Relaxed structures: WMo2O8

In WMo2O8, every Mo atom was replaced by Cr, Te or Re. Each began in the structure of WMo2O8, and the atoms and the lattice relaxed within its symmetry.

WCr2O8 (P-3m1), unstable to distortion according to a learned potential, relaxed in rVV10:
{"group": "P-3m1", "cell": {"a": 5.524, "c": 5.823}, "sites": [["Cr", "2d", "1/3", "2/3", 0.3004], ["O", "2d", "1/3", "2/3", 0.5741], ["O", "6i", 0.1661, 0.3322, 0.1899], ["W", "1a", 0, 0, 0]]}

WTe2O8 (P-3m1), unstable to distortion according to a learned potential, relaxed in rVV10:
{"group": "P-3m1", "cell": {"a": 6.194, "c": 4.474}, "sites": [["O", "2d", "1/3", "2/3", 0.7003], ["O", "6i", 0.1472, 0.2944, 0.2477], ["Te", "2d", "1/3", "2/3", 0.2843], ["W", "1a", 0, 0, 0]]}

WRe2O8 (P-3m1), relaxed in rVV10:
{"group": "P-3m1", "cell": {"a": 5.691, "c": 6.126}, "sites": [["O", "2d", "1/3", "2/3", 0.5879], ["O", "6i", 0.1655, 0.3309, 0.1793], ["Re", "2d", "1/3", "2/3", 0.3019], ["W", "1a", 0, 0, 0]]}

WCr2O8 (P-3m1), held on the lattice of WMo2O8, relaxed in r2SCAN+rVV10 (doubtful):
{"group": "P-3m1", "cell": {"a": 5.637, "c": 6.022}, "sites": [["Cr", "2d", "1/3", "2/3", 0.2709], ["O", "2d", "1/3", "2/3", 0.5308], ["O", "6i", 0.1668, 0.3336, 0.1736], ["W", "1a", 0, 0, 0]]}

WCr2O8 (P-3m1), held on the lattice of WMo2O8, relaxed in rVV10:
{"group": "P-3m1", "cell": {"a": 5.712, "c": 6.074}, "sites": [["Cr", "2d", "1/3", "2/3", 0.2723], ["O", "2d", "1/3", "2/3", 0.5338], ["O", "6i", 0.1669, 0.3338, 0.1747], ["W", "1a", 0, 0, 0]]}
